Ti2NbMo3 (C2/m)

This crystal was modelled from Ta2NbMo3 (C2/m; itself made from Mo by substitution) by replacing Ta by Ti.

The geometry is from r2SCAN (VASP, 450 eV cutoff) under symmetry constraints. Values from PBEsol (VASP) and the machine-learned potential PET-MAD-S 1.6 follow a separate relaxation.

Computing times, on virtual CPUs of a shared Intel Xeon server
Method | k-points | One run
r2SCAN (VASP) | 12×12×6 | not given
r2SCAN (GPAW) | 12×12×6 | 7.5 min on 8 CPUs
PBEsol (VASP) | 12×12×6 | not given
v2-sregTM (VASP) | 12×12×6 | not given
PET-MAD-S 1.6 | n/a | under 1 s on 1 CPU
One run is the wall time to compute the 6-atom cell from scratch, at fixed geometry with those k-points, plus any analysis of its bands, orbitals and charges, which differs between methods.

The density of states is a broadened average over interpolated bands, and can be 20% or more from the value at the Fermi level itself.

The crystal is monoclinic (C2/m). Its primitive cell in POSCAR format:
Ti2NbMo3
1.0
5.0559 -1.5889 -0.0811
5.0559 1.5889 -0.0811
-2.1197 0 6.1024
Nb Mo Ti
1 3 2
Direct
0 0 0.5
0 0 0
0.6646 0.6646 0.8408
0.3354 0.3354 0.1592
0.3349 0.3349 0.6824
0.6651 0.6651 0.3176

Method | Formation energy (eV/atom) | Volume per atom (Å³) | Bulk modulus (GPa) | Density of states within 0.4 eV of E_F (states/eV per atom)
r2SCAN | −0.072 | 16.25 | n/a | 1.09
PBEsol | −0.085 | 15.77 | n/a | 1.12
PET-MAD-S 1.6 | −0.115 | 16.43 | 149 | n/a

It has no band gap in r2SCAN, and the states at the Fermi level are mainly Ti d and Mo d.

At 0 K, PET-MAD-S 1.6 finds no imaginary vibration in a supercell of 48 atoms.